Relaxed structures: MgCdSTe

One point defect at a time was put into MgCdSTe: Cd-on-Te antisite (site 1 of 3); O interstitial. The perfect cell has 36 atoms. Its lattice was held, and the atoms relaxed.

MgCdSTe (P3m1), relaxed in PBEsol:
{"group": "P3m1", "cell": {"a": 4.322, "c": 21.021}, "sites": [["Cd", "1c", "2/3", "1/3", 0.0091], ["Cd", "1c", "2/3", "1/3", 0.3035], ["Cd", "1c", "2/3", "1/3", 0.6756], ["Mg", "1a", 0, 0, 0.1573], ["Mg", "1a", 0, 0, 0.4918], ["Mg", "1a", 0, 0, 0.8637], ["S", "1a", 0, 0, 0.0408], ["S", "1c", "2/3", "1/3", 0.1837], ["S", "1c", "2/3", "1/3", 0.8888], ["Te", "1a", 0, 0, 0.3586], ["Te", "1a", 0, 0, 0.7302], ["Te", "1c", "2/3", "1/3", 0.5427]]}

A neutral Cd-on-Te antisite (site 1 of 3) in MgCdSTe (P3m1), 36-atom cell, relaxed in PBEsol:
36
Lattice="-6.4823 -3.7426 0 0 7.4852 0 0 0 -21.0209" pbc="T T T"
Mg -4.456 0.082 -18.756
S -4.378 -2.465 -18.665
S -2.213 1.286 -18.666
S -0.167 5.089 -18.706
Mg -0.055 0.061 -18.018
Mg -2.239 3.762 -18.017
Cd -4.486 0.032 -15.857
Te -2.129 3.268 -15.234
Te -6.061 3.94 -15.234
Cd -0.152 5.071 -14.441
Cd -2.169 0.389 -14.065
Cd -3.583 5.401 -14.037
Te -6.4 1.196 -11.585
Te -2.078 1.231 -11.34
Te -4.265 4.922 -11.317
Mg -4.269 -0.026 -10.367
Mg -6.443 3.625 -10.33
Mg -2.035 3.754 -10.323
Te -4.358 0.027 -7.564
Te -2.153 3.762 -7.5
Te -0.011 7.476 -7.506
Cd -4.334 -2.453 -6.394
Cd -2.198 1.243 -6.39
Cd -6.476 1.251 -6.318
S -4.36 -2.435 -3.855
S -2.227 1.257 -3.853
S -0.017 5.005 -3.799
Mg -0.039 0.041 -3.36
Mg -2.212 3.763 -3.362
Mg -4.36 0.026 -3.183
S -0.054 0.06 -0.913
S -2.236 3.765 -0.914
S -4.398 0.048 -0.661
Cd -2.143 1.32 -0.177
Cd -4.371 4.944 -0.177
Cd -0.176 5.095 -0.217

A neutral O interstitial in MgCdSTe (P3m1), 36-atom cell, relaxed in PBEsol:
37
Lattice="-6.4823 -3.7426 0 0 7.4852 0 0 0 -21.0209" pbc="T T T"
S -6.48 1.186 -18.817
S -2.208 1.271 -18.817
S -4.325 4.982 -18.71
Mg -4.319 0.006 -18.311
Mg -2.149 3.732 -18.311
Mg -0.052 7.449 -18.27
O -0.454 7.217 -16.469
Te -4.178 0.182 -15.456
Te -1.926 3.767 -15.456
Te -6.423 3.771 -14.666
Cd -4.031 5.152 -14.447
Cd -6.324 1.082 -13.993
Cd -2.22 1.458 -13.993
Te -4.438 4.917 -11.594
Te -2.365 1.189 -11.238
Te -0.148 4.834 -11.238
Mg -0.086 7.429 -10.426
Mg -4.474 -0.205 -10.249
Mg -2.409 3.704 -10.249
Te -0.039 7.456 -7.627
Te -4.373 -0.057 -7.487
Te -2.23 3.717 -7.487
Cd -2.176 1.192 -6.409
Cd -4.414 4.931 -6.355
Cd -0.05 4.995 -6.409
S -2.199 1.207 -3.899
S -4.387 4.946 -3.865
S -0.049 4.968 -3.899
Mg -4.369 -0.037 -3.374
Mg -2.211 3.711 -3.374
Mg -0.051 7.449 -3.315
S -4.351 -0.046 -0.94
S -2.21 3.731 -0.94
S -0.033 7.46 -0.882
Cd -2.211 1.239 -0.298
Cd -0.028 4.942 -0.298
Cd -4.356 4.964 -0.223

A neutral O interstitial in MgCdSTe (P3m1), 36-atom cell, relaxed in r2SCAN:
37
Lattice="-6.5198 -3.7642 0 0 7.5284 0 0 0 -21.2229" pbc="T T T"
S -2.235 1.27 -18.996
S -0.013 4.949 -18.996
S -4.348 5.012 -18.925
Mg -4.359 -0.006 -18.475
Mg -2.179 3.747 -18.475
Mg -0.047 7.495 -18.457
O -0.321 7.337 -16.643
Te -4.29 0.083 -15.609
Te -2.068 3.762 -15.609
Te -6.514 3.761 -14.797
Cd -4.121 5.143 -14.42
Cd -6.458 1.041 -14.181
Cd -2.322 1.406 -14.181
Te -4.399 4.983 -11.559
Te -2.313 1.226 -11.376
Te -0.09 4.903 -11.376
Mg -0.059 7.488 -10.505
Mg -4.438 -0.113 -10.342
Mg -2.312 3.732 -10.342
Te -0.044 7.497 -7.706
Te -4.396 -0.045 -7.575
Te -2.232 3.735 -7.575
Cd -2.188 1.201 -6.467
Cd -0.049 5.024 -6.467
Cd -4.434 4.963 -6.442
S -2.205 1.217 -3.939
S -4.405 4.979 -3.926
S -0.043 5.001 -3.939
Mg -4.389 -0.034 -3.399
Mg -2.219 3.735 -3.399
Mg -0.043 7.497 -3.343
S -4.379 -0.04 -0.971
S -2.219 3.747 -0.971
S -0.034 7.502 -0.912
Cd -2.226 1.243 -0.297
Cd -0.031 4.97 -0.297
Cd -4.376 4.996 -0.247
